Relaxed structures: Ti2CN

Films of Ti2CN with (010) faces were cut to different thicknesses. Each has the bulk's composition, and bare surfaces. Indices refer to the conventional cell of the ordered crystal (C2/m). On the cubic axes of the simpler crystal in which C and N aren't told apart, (010) is of the type {110}. The in-plane lattice was held at the bulk's, and all atoms relaxed.

Ti2CN (C2/m), relaxed in PBEsol:
{"group": "C2/m", "cell": {"a": 9.959, "b": 3.004, "c": 5.204, "beta": 100.08}, "sites": [["C", "4i", 0.1257, 0.5, 0.8739], ["N", "4i", 0.1239, 0, 0.3764], ["Ti", "2a", 0, 0, 0], ["Ti", "2d", 0, 0.5, 0.5], ["Ti", "4i", 0.2496, 0, 0.7502]]}

The (010) surface of Ti2CN (C2/m), 4.5 Å film, relaxed in PBEsol:
24
Lattice="5.2039 0 0 -1.7431 9.8055 0 0 0 16.0038" pbc="T T F"
C 4.344 1.23 6.45
N 2.605 3.69 6.545
N 0.856 6.115 6.545
C -0.883 8.575 6.45
Ti 2.602 0 6.632
Ti 0.963 2.465 6.629
Ti -0.872 4.903 6.63
Ti 2.498 7.34 6.629
Ti 0 0 8.002
N 1.758 1.225 8.002
Ti 3.507 2.447 8.002
C 0.022 3.674 8.002
Ti 1.73 4.903 8.002
C 3.439 6.131 8.002
Ti -0.046 7.359 8.002
N 1.703 8.58 8.002
Ti 2.602 0 9.371
Ti 0.963 2.465 9.375
Ti -0.872 4.903 9.374
Ti 2.498 7.34 9.375
N 2.605 3.69 9.459
N 0.856 6.115 9.459
C 4.344 1.23 9.553
C -0.883 8.575 9.553

The (010) surface of Ti2CN (C2/m), 6.0 Å film, relaxed in PBEsol:
32
Lattice="5.2039 0 0 -1.7431 9.8055 0 0 0 17.5057" pbc="T T F"
C 4.336 1.268 6.475
C -0.876 8.537 6.475
N 2.589 3.72 6.576
N 0.872 6.085 6.576
Ti 2.602 0 6.66
Ti 0.914 2.471 6.674
Ti -0.872 4.903 6.677
Ti 2.547 7.334 6.674
Ti 0 0 7.864
N 1.729 1.239 7.941
Ti 3.469 2.451 7.901
Ti -0.009 7.354 7.901
N 1.732 8.566 7.941
C -0.004 3.685 7.983
Ti 1.73 4.903 7.95
C 3.465 6.12 7.983
C 4.336 1.217 9.523
C -0.875 8.588 9.523
Ti 2.602 0 9.555
Ti 0.863 2.452 9.604
N 2.603 3.664 9.565
Ti -0.872 4.903 9.641
N 0.857 6.142 9.565
Ti 2.598 7.354 9.604
Ti 0 0 10.828
Ti 3.419 2.431 10.832
Ti 1.73 4.903 10.846
Ti 0.042 7.374 10.832
N 1.744 1.183 10.929
N 1.717 8.623 10.929
C -0.004 3.634 11.031
C 3.465 6.171 11.031

The (010) surface of Ti2CN (C2/m), 7.5 Å film, relaxed in PBEsol:
40
Lattice="5.2039 0 0 -1.7431 9.8055 0 0 0 19.0076" pbc="T T F"
C 4.337 1.255 6.467
C -0.876 8.55 6.467
N 2.599 3.711 6.586
N 0.862 6.094 6.586
Ti 2.602 0 6.67
Ti 0.915 2.441 6.66
Ti -0.872 4.903 6.651
Ti 2.546 7.364 6.66
Ti 1.73 4.903 7.944
Ti 0 0 7.951
N 1.744 1.225 7.968
Ti 3.49 2.442 7.958
C 0.008 3.673 7.964
C 3.453 6.133 7.964
Ti -0.03 7.364 7.958
N 1.717 8.581 7.968
Ti 2.602 0 9.504
C 4.34 1.217 9.504
Ti 0.89 2.451 9.504
N 2.604 3.67 9.504
Ti -0.872 4.903 9.504
N 0.857 6.135 9.504
Ti 2.571 7.355 9.504
C -0.88 8.589 9.504
N 1.744 1.225 11.04
Ti 3.49 2.442 11.049
C 0.008 3.673 11.043
C 3.453 6.133 11.043
Ti -0.03 7.364 11.049
N 1.717 8.581 11.04
Ti 0 0 11.056
Ti 1.73 4.903 11.064
Ti 2.602 0 12.337
Ti 0.915 2.441 12.348
Ti 2.546 7.364 12.348
N 2.599 3.711 12.422
Ti -0.872 4.903 12.357
N 0.862 6.094 12.422
C 4.337 1.255 12.54
C -0.876 8.55 12.54
